Relaxed structures: Ni2AsBr

A uniaxial stress strained Ni2AsBr along [100]. Positive strain is tensile. The atoms and the rest of the lattice relaxed, so that the only stress is the imposed one.

Ni2AsBr (P-4m2), +1.2% uniaxial strain along [100], relaxed in PBEsol:
{"group": "Pmm2", "cell": {"a": 3.261, "b": 3.304, "c": 6.662}, "sites": [["As", "1a", 0, 0, 0.9988], ["Br", "1a", 0, 0, 0.5014], ["Ni", "1b", 0, 0.5, 0.7662], ["Ni", "1c", 0.5, 0, 0.2336]]}

Ni2AsBr (P-4m2), +2.4% uniaxial strain along [100], relaxed in PBEsol:
{"group": "Pmm2", "cell": {"a": 3.258, "b": 3.344, "c": 6.634}, "sites": [["As", "1a", 0, 0, 0.9976], ["Br", "1a", 0, 0, 0.5029], ["Ni", "1b", 0, 0.5, 0.766], ["Ni", "1c", 0.5, 0, 0.2335]]}

Ni2AsBr (P-4m2), +3.6% uniaxial strain along [100], relaxed in PBEsol:
{"group": "Pmm2", "cell": {"a": 3.254, "b": 3.383, "c": 6.607}, "sites": [["As", "1a", 0, 0, 0.9964], ["Br", "1a", 0, 0, 0.5042], ["Ni", "1b", 0, 0.5, 0.7658], ["Ni", "1c", 0.5, 0, 0.2335]]}

Ni2AsBr (P-4m2), +3.6% uniaxial strain along [100], other dimensions held, relaxed in PBEsol:
{"group": "Pmm2", "cell": {"a": 3.265, "b": 3.383, "c": 6.69}, "sites": [["As", "1a", 0, 0, 0.9968], ["Br", "1a", 0, 0, 0.5038], ["Ni", "1b", 0, 0.5, 0.7672], ["Ni", "1c", 0.5, 0, 0.2322]]}
